Trigonal TlFeMo2O8 from first principles

The starting structure is that of TlAlMo2O8 (P-3m1), with Al replaced by Fe.

Method
VASP relaxed the atoms and the lattice in PBE+U, with PBE PAW potentials (O, Fe_pv, Mo_pv, Tl_d), a 520 eV cutoff, Gaussian smearing of 0.05 eV, U = 5.3 eV on Fe d, U = 4.38 eV on Mo d and 5×5×3 k-points along the computed cell's own vectors. r2SCAN was run once at that geometry, with no U, from the same starting spins. The spins are collinear and spin–orbit coupling is left out, so no moment has an orbital part. An atom's moment is the part within a sphere round it, so the atoms' moments needn't add up to the cell's. In a test, such moments on V to Ni lay typically 0.2 to 0.4 μB from measured ordered moments. In a test, a search of spin orders like the one below ended with antiparallel spins for three in four known antiferromagnets, and with parallel ones for seven in eight ferromagnets.

Computing times, on virtual CPUs of a shared Intel Xeon server
Method | k-points | Work | Runs | Total CPU time
PBE+U (VASP) | 5×5×3 | 1 cell of 12 atoms, relaxed | 7 | 4.7 h
r2SCAN (VASP) | 5×5×3 | 1 cell of 12 atoms, fixed geometry | 1 | 12 min
A total includes any relaxation, mostly from another method's geometry, and further runs for band edges, spin states, other properties or references, whose cells and meshes can differ.

The PBE+U formation energy is against the pure elements, each relaxed by the same method but with no U on Fe or Mo. It includes the fitted corrections of Wang et al. (2021) that the Materials Project uses: −0.687 eV for each O, −2.256 eV for each Fe and −3.202 eV for each Mo. In a test on known compounds, such values lay typically 0.05 eV per atom from measured enthalpies, and over 0.18 in one case of ten. It doesn't show whether the crystal is stable against other compounds.

Structure
The crystal is trigonal (P-3m1). Its 12-atom cell in POSCAR format:
TlFeMo2O8
1.0
5.7606 0 0
-2.8803 4.9888 0
0 0 7.6149
O Fe Mo Tl
8 1 2 1
Direct
0.8374 0.1626 0.157
0.8374 0.6749 0.157
0.3251 0.1626 0.157
0.6749 0.8374 0.843
0.3333 0.6667 0.5448
0.6667 0.3333 0.4552
0.1626 0.8374 0.843
0.1626 0.3251 0.843
0 0 0
0.6667 0.3333 0.229
0.3333 0.6667 0.771
0 0 0.5

Spin moments in μB, in the same order of atoms:
PBE+U: 0.06 0.06 0.06 0.06 0.01 0.01 0.06 0.06 4.35 0.08 0.08 0.00
r2SCAN: 0.09 0.09 0.09 0.09 0.02 0.02 0.09 0.09 4.18 0.07 0.07 0.00

Results
Property | Method and value
Net spin moment of the 12-atom cell | PBE+U gives 5.00 μB, r2SCAN gives 5.00 μB
Formation energy | PBE+U gives −1.909 eV/atom
Volume | PBE+U gives 18.24 Å³ per atom

In PBE+U the state given has parallel spins, and a gap at the computed k-points. Its spins started with sizes of 5 μB on Fe and 1 μB on Mo. The crystal was first relaxed from a start with parallel spins, and two other patterns of signs were then tried at that geometry. The first state is the one given. The nearest other had antiparallel spins that cancel, and lay within 1 meV per atom of Fe of it, above or below. So small a difference leaves the true order open. The relaxation kept the symmetry of the atoms and their starting spins. Any distortions of under 0.02 Å were then averaged out.